Crystal record: TaPt3SSe7 (P3m1)

The starting structure is that of PtSe2 (P-3m1), with 1/4 of the Pt replaced by Ta and 1/8 of the Se replaced by S in one ordered arrangement.

The geometry is from rev-vdW-DF2 (VASP, 500 eV cutoff) under symmetry constraints. Single-point runs followed with SCAN (GPAW).

Computing times, on virtual CPUs of a shared server
Method | k-points | One run
rev-vdW-DF2 (VASP) | 10×10×2 | not given
SCAN (GPAW) | 10×10×2 | 13 min on 8 CPUs
One run is the wall time to compute the 12-atom cell from scratch, at fixed geometry with those k-points, plus any analysis of its bands, orbitals and charges, which differs between methods.

The density of states is a broadened average over interpolated bands, and can be 20% or more from the value at the Fermi level itself. The formation energy's elemental references include the S8 molecule.

The crystal is trigonal (P3m1). Its primitive cell in extended XYZ format, in Å:
12
Lattice="3.6848 0 0 -1.8424 3.1912 0 0 0 21.7309" pbc="T T T"
S 0 0 9.369
Se 0 0 3.915
Se 1.842 1.064 1.365
Se 1.842 1.064 6.606
Se 0 0 15.157
Se 1.842 1.064 12.333
Se 0 0 20.402
Se 1.842 1.064 17.85
Ta 0 2.127 10.743
Pt 0 2.127 0.018
Pt 0 2.127 5.253
Pt 0 2.127 16.51

Method | Formation energy (eV/atom) | Volume per atom (Å³) | Density of states within 0.4 eV of E_F (states/eV per atom)
rev-vdW-DF2 | −0.486 | 21.29 | 0.32
SCAN | n/a | n/a | 0.25

It has no band gap in rev-vdW-DF2, and the states at the Fermi level are mainly Ta d and Se p. The tight-binding model GFN1-xTB has no result, as its cell changes shape by over a third as it relaxes.